Computed properties of Li4Tl2CTe (R-3m)

This crystal was modelled from Na4Tl2CSe (R-3m; itself made from Na2TlSb by substitution) by replacing Na by Li, then replacing Se by Te.

We optimised the atoms and lattice with plane-wave PBE in VASP, keeping the symmetry. We then ran LAK (VASP) on the result.

Computing times, on virtual CPUs of a shared server
Method | k-points | One run
PBE (VASP) | 12×12×12 | 4.7 min on 2 CPUs
LAK (VASP) | 12×12×12 | 7.5 min on 6 CPUs
One run is the wall time to compute the 8-atom cell from scratch, at fixed geometry with those k-points, plus any analysis of its bands, orbitals and charges, which differs between methods.

The cell's proportions changed by 36% as it relaxed. A machine-learned potential finds that this structure, once disturbed, distorts and gains at least 168 meV per atom. The density of states is a broadened average over interpolated bands, and can be 20% or more from the value at the Fermi level itself. The formation energy's elemental references include diamond-cubic C.

Property | PBE | LAK
Formation energy (eV/atom) | 0.141 | n/a
Volume per atom (Å³) | 19.82 | n/a
Density of states at E_F (states/eV per atom) | 0.34 | 0.26

It has no band gap in PBE. Local-orbital AM05 in the program SIESTA has no result, as it relaxes the crystal to another structure. The machine-learned potential PET-OMAD-S has no result, as it relaxes the parent to another structure.

In PBE it is unstable against its elements.

Trigonal, R-3m (No. 166, hexagonal axes), with a = 4.465 Å, c = 27.553 Å
C 3b (0, 0, 1/2)
Li 6c (0, 0, 0.3738), 6c (0, 0, 0.0992)
Te 3a (0, 0, 0)
Tl 6c (0, 0, 0.2074)